GeHgSSe (P-6m2)

This crystal was derived from SnZnSSe (P-6m2; itself made from GaSe by substitution) by replacing Sn by Ge, then replacing Zn by Hg.

The geometry is from rev-vdW-DF2 (VASP, 500 eV cutoff) under symmetry constraints.

Computing times, on virtual CPUs of a shared server
Method | k-points | One run
rev-vdW-DF2 (VASP) | 11×11×2 | not given
r2SCAN (GPAW) | 11×11×2 | 3.9 min on 6 CPUs
One run is the wall time to compute the 8-atom cell from scratch, at fixed geometry with those k-points, plus any analysis of its bands, orbitals and charges, which differs between methods.

The cell's proportions changed by 27% as it relaxed. A machine-learned potential finds that this structure, once disturbed, distorts and gains at least 149 meV per atom. The density of states is a broadened average over interpolated bands, and can be 20% or more from the value at the Fermi level itself. The formation energy's elemental references include the S8 molecule.

Property | rev-vdW-DF2
Formation energy (eV/atom) | 0.056
Volume per atom (Å³) | 28.02
Density of states at E_F (states/eV per atom) | 0.34

It has no band gap in rev-vdW-DF2, and the states at the Fermi level are mainly Ge p and S p. Local-orbital LDA in the program SIESTA disagrees on the volume per atom, giving 25.26 Å³.

In rev-vdW-DF2 it is unstable against its elements.

The crystal is hexagonal (P-6m2). Its primitive cell in extended XYZ format, in Å:
8
Lattice="4.274 0 0 -2.137 3.7014 0 0 0 14.1716" pbc="T T T"
S 2.137 1.234 12.316
S 2.137 1.234 1.856
Hg 2.137 1.234 5.538
Hg 2.137 1.234 8.634
Se 0 2.468 9.359
Se 0 2.468 4.813
Ge 0 0 1.361
Ge 0 0 12.81